Computed properties of SnGeSeTe3 (Cmc21)

This crystal was derived from ZrGeSeTe3 (Cmc21) by replacing Zr by Sn.

Method
The geometry is from r2SCAN+D3(BJ) (VASP, 500 eV cutoff) under symmetry constraints. Values from rev-vdW-DF2 (VASP) follow a separate relaxation.

Computing times, on virtual CPUs of a shared Intel Xeon server
Method | k-points | One run
r2SCAN+D3(BJ) (VASP) | 8×8×3 | not given
r2SCAN+D3(BJ) (GPAW) | 8×8×3 | 10 min on 8 CPUs
rev-vdW-DF2 (VASP) | 8×8×3 | not given
HSE06+D3(BJ) (VASP) | 5×5×2 | not given
One run is the wall time to compute the 12-atom cell from scratch, at fixed geometry with those k-points, plus any analysis of its bands, orbitals and charges, which differs between methods.

An atom moved by 1.0 Å as the cell relaxed, so its bonds may not be those that it was built with. The cell's proportions changed by 23% as it relaxed. The density of states is a broadened average over interpolated bands, and can be 20% or more from the value at the Fermi level itself.

Structure
The crystal is orthorhombic (Cmc21). Its primitive cell in extended XYZ format, in Å:
12
Lattice="-4.0801 0 0 -2.0401 7.5932 0 0 0 -11.5109" pbc="T T T"
Ge -4.08 3.197 -9.117
Ge -2.04 4.396 -3.362
Se -4.08 2.872 -6.631
Se -2.04 4.721 -0.876
Sn -4.08 2.825 -0.506
Sn -2.04 4.768 -6.261
Te -4.08 2.409 -3.334
Te -2.04 5.184 -9.09
Te -4.08 6.507 -3.22
Te -2.04 1.086 -8.976
Te -4.08 6.982 -5.883
Te -2.04 0.611 -0.127

Properties
Method | Formation energy (eV/atom) | Volume per atom (Å³) | Density of states within 0.4 eV of E_F (states/eV per atom)
r2SCAN+D3(BJ) | −0.128 | 29.72 | 0.27
rev-vdW-DF2 | −0.111 | 29.63 | 0.42

It has no band gap in r2SCAN+D3(BJ).